Computed properties of ScTaPb2Ge2 (C2)

This crystal was built from ScTaGe4 (F222; itself made from TiSi2 by substitution) by replacing 50% of the Ge by Pb in an ordered pattern.

Method
VASP relaxed the cell in PBE, with PBE PAW potentials (Sc_sv, Ge_d, Ta_pv, Pb_d), a 500 eV cutoff, Gaussian smearing of 0.1 eV. That geometry also served for r2SCAN (VASP). A copy was also relaxed with the machine-learned potential PET-OMAD-S.

Computing times, on virtual CPUs of a shared server
Method | k-points | One run
PBE (VASP) | 9×9×9 | 2.5 min on 8 CPUs
r2SCAN (VASP) | 9×9×9 | 4.9 min on 6 CPUs
PET-OMAD-S | n/a | under 1 s on 1 CPU
One run is the wall time to compute the 6-atom cell from scratch, at fixed geometry with those k-points, plus any analysis of its bands, orbitals and charges, which differs between methods.

The density of states is a broadened average over interpolated bands, and can be 20% or more from the value at the Fermi level itself.

Structure
The crystal is monoclinic (C2). Its primitive cell in POSCAR format:
ScTaPb2Ge2
1.0
0.0402 4.7016 4.7727
2.8684 0 4.7958
2.8282 4.7016 0.023
Sc Pb Ge Ta
1 2 2 1
Direct
0.487 0.513 0.487
0.8314 0.1686 0.8314
0.0826 0.4174 0.0826
0.1743 0.8257 0.1743
0.4338 0.0662 0.4338
0.741 0.759 0.741

Properties
Formation energy (eV/atom): PBE gives 0.025, PET-OMAD-S gives −0.035
Volume per atom (Å³): PBE gives 21.15, PET-OMAD-S gives 20.22
Density of states within 0.4 eV of E_F (states/eV per atom): PBE gives 0.48, r2SCAN gives 0.43

It has no band gap in PBE, and the states at the Fermi level are mainly Ta d and Sc d.

Stability
At 0 K, PET-OMAD-S finds it unstable against strain. In PBE it is unstable against its elements.